Relaxed structures: NbV4In

One point defect at a time was put into NbV4In: Nb vacancy; V-on-In antisite; Nb-on-In antisite. The perfect cell has 24 atoms. Its lattice was held, and the atoms relaxed.

A neutral Nb vacancy in NbV4In (F-43m), 24-atom cell, relaxed in r2SCAN:
{"group": "P-43m", "cell": {"a": 7.172}, "sites": [["In", "4e", 0.2503, 0.2503, 0.2503], ["Nb", "3c", 0, 0.5, 0.5], ["V", "4e", 0.3689, 0.3689, 0.6311], ["V", "12i", 0.1276, 0.1276, 0.6233]]}

A neutral Nb vacancy in NbV4In (F-43m), 24-atom cell, relaxed in PBEsol:
{"group": "P-43m", "cell": {"a": 7.112}, "sites": [["In", "4e", 0.2496, 0.2496, 0.2496], ["Nb", "3c", 0, 0.5, 0.5], ["V", "4e", 0.3696, 0.3696, 0.6304], ["V", "12i", 0.1278, 0.1278, 0.6231]]}

A neutral V-on-In antisite in NbV4In (F-43m), 24-atom cell, relaxed in r2SCAN:
{"group": "P-43m", "cell": {"a": 7.172}, "sites": [["In", "3c", 0, 0.5, 0.5], ["Nb", "4e", 0.244, 0.244, 0.756], ["V", "1a", 0, 0, 0], ["V", "4e", 0.3802, 0.3802, 0.3802], ["V", "12i", 0.1197, 0.1197, 0.3655]]}

A neutral V-on-In antisite in NbV4In (F-43m), 24-atom cell, relaxed in PBEsol:
{"group": "P-43m", "cell": {"a": 7.112}, "sites": [["In", "3c", 0, 0.5, 0.5], ["Nb", "4e", 0.2444, 0.2444, 0.7556], ["V", "1a", 0, 0, 0], ["V", "4e", 0.3796, 0.3796, 0.3796], ["V", "12i", 0.1199, 0.1199, 0.366]]}

A neutral Nb-on-In antisite in NbV4In (F-43m), 24-atom cell, relaxed in r2SCAN:
{"group": "P-43m", "cell": {"a": 7.172}, "sites": [["In", "3c", 0, 0.5, 0.5], ["Nb", "1a", 0, 0, 0], ["Nb", "4e", 0.2455, 0.2455, 0.7545], ["V", "4e", 0.3807, 0.3807, 0.3807], ["V", "12i", 0.1219, 0.1219, 0.3695]]}

A neutral Nb-on-In antisite in NbV4In (F-43m), 24-atom cell, relaxed in PBEsol:
{"group": "P-43m", "cell": {"a": 7.112}, "sites": [["In", "3c", 0, 0.5, 0.5], ["Nb", "1a", 0, 0, 0], ["Nb", "4e", 0.2458, 0.2458, 0.7542], ["V", "4e", 0.3801, 0.3801, 0.3801], ["V", "12i", 0.1219, 0.1219, 0.3699]]}
